Relaxed structures: Cu2In2SSe3

The amount of Cl in Cu2In2SSe3 was varied, by putting it in place of one Se atom (site 1 of 2) in cells of 32 and 16 atoms. In each cell the atoms and the lattice relaxed.

Cl substituting for Se (site 1 of 2) in Cu2In2SSe3 (C2), 8.33% Cl, relaxed in LDA (VASP):
32
Lattice="-2.533 5.65 5.0595 2.509 5.6468 -5.068 -7.6706 0.0239 -10.1412" pbc="T T T"
Cu -4.64 6.436 -13.269
Se -3.776 4.956 -11.63
In -5.748 3.503 -10.797
In -5.789 9.145 -10.819
Se -7.657 5.147 -10.143
Se -7.69 10.8 -10.149
In -3.219 6.321 -9.496
Se -5.232 2.12 -8.676
Se -5.219 7.772 -8.7
Cu -7.126 6.43 -8.2
S -2.585 4.795 -7.622
S -8.925 7.576 -7.563
Cu -4.374 3.611 -7.039
Cu -4.389 9.261 -7.041
Se -6.29 4.935 -6.547
In -2.016 6.385 -5.757
Se -3.823 2.339 -5.09
Se -3.919 8.033 -5.059
In -5.774 6.33 -4.433
Cl -1.337 4.913 -3.594
Cu -3.417 3.486 -3.069
Cu -3.322 9.271 -3.126
S -5.104 4.809 -2.563
S 1.228 7.593 -2.557
Cu -0.548 6.466 -1.858
Se -2.419 2.111 -1.458
Se -2.497 7.742 -1.507
In -4.482 6.306 -0.668
In -1.902 3.5 0.656
In -1.841 9.039 0.662
Se -3.908 4.935 1.445
Cu -3.068 6.385 3.123

Cl substituting for Se (site 1 of 2) in Cu2In2SSe3 (C2), 16.7% Cl, relaxed in LDA (VASP):
16
Lattice="-3.8501 -2.77 -5.1315 -6.3693 2.8503 -0.0601 2.4532 5.6306 -5.1153" pbc="T T T"
Cu -0.958 3.485 -8.227
S -2.621 4.82 -7.707
Cu -4.434 3.641 -7.141
Se -6.359 4.961 -6.682
In -2.038 0.633 -5.759
In -2.017 6.34 -5.807
Se -3.927 2.446 -5.155
Se -3.91 8.011 -5.193
In -5.639 0.646 -4.519
In 0.557 3.481 -4.508
Se -1.419 4.964 -3.701
Cl -7.625 1.963 -3.529
Cu -3.343 3.657 -3.208
S -5.178 4.807 -2.715
Cu -0.567 0.84 -1.909
Se -2.499 2.164 -1.548
